Relaxed structures: ZrTiTa2N4

In strained ZrTiTa2N4, one Zr atom in 4 was replaced by Nb or Hf. All runs used one cell of 32 atoms, in which the atoms and the lattice normal to the strained plane relaxed.

ZrTiTa2N4 (Pmm2), under -1% of biaxial strain in the (001) plane (on the ordered crystal's own axes), relaxed in PBEsol (VASP):
{"group": "Pmm2", "cell": {"a": 2.962, "b": 5.356, "c": 5.236}, "sites": [["N", "2g", 0, 0.2449, 0.9946], ["N", "2h", 0.5, 0.242, 0.5063], ["Ta", "1a", 0, 0, 0.6707], ["Ta", "1d", 0.5, 0.5, 0.833], ["Ti", "1c", 0.5, 0, 0.1622], ["Zr", "1b", 0, 0.5, 0.3323]]}

Nb substituting for Zr in ZrTiTa2N4 (Pmm2), under -1% of biaxial strain in the (001) plane (on the ordered crystal's own axes), 1 in 4, relaxed in PBEsol (VASP):
{"group": "Fmm2", "cell": {"a": 10.711, "b": 11.847, "c": 10.406}, "sites": [["N", "8d", 0.1265, 0, 0.749], ["N", "8d", 0.1271, 0, 0.2534], ["N", "16e", 0.1275, 0.2499, 0.253], ["N", "16e", 0.1282, 0.1224, 0.4988], ["N", "16e", 0.1285, 0.1254, 0.9963], ["Nb", "4a", 0, 0, 0.5847], ["Ta", "8b", 0.25, 0.25, 0.4151], ["Ta", "8c", 0, 0.1244, 0.3352], ["Ta", "8c", 0, 0.1246, 0.8317], ["Ta", "8d", 0.2493, 0, 0.9146], ["Ti", "16e", 0.2491, 0.1249, 0.1683], ["Zr", "4a", 0, 0, 0.0835], ["Zr", "8c", 0, 0.2483, 0.5842]]}

Hf substituting for Zr in ZrTiTa2N4 (Pmm2), under -1% of biaxial strain in the (001) plane (on the ordered crystal's own axes), 1 in 4, relaxed in PBEsol (VASP):
{"group": "Fmm2", "cell": {"a": 10.711, "b": 11.847, "c": 10.455}, "sites": [["Hf", "4a", 0, 0, 0.5837], ["N", "8d", 0.1268, 0, 0.751], ["N", "8d", 0.1277, 0, 0.2525], ["N", "16e", 0.1276, 0.2498, 0.2529], ["N", "16e", 0.1284, 0.1238, 0.4977], ["N", "16e", 0.129, 0.125, 0.9969], ["Ta", "8b", 0.25, 0.25, 0.4152], ["Ta", "8c", 0, 0.1247, 0.3336], ["Ta", "8c", 0, 0.1251, 0.8332], ["Ta", "8d", 0.2497, 0, 0.9142], ["Ti", "16e", 0.25, 0.1251, 0.6689], ["Zr", "4a", 0, 0, 0.0837], ["Zr", "8c", 0, 0.25, 0.584]]}
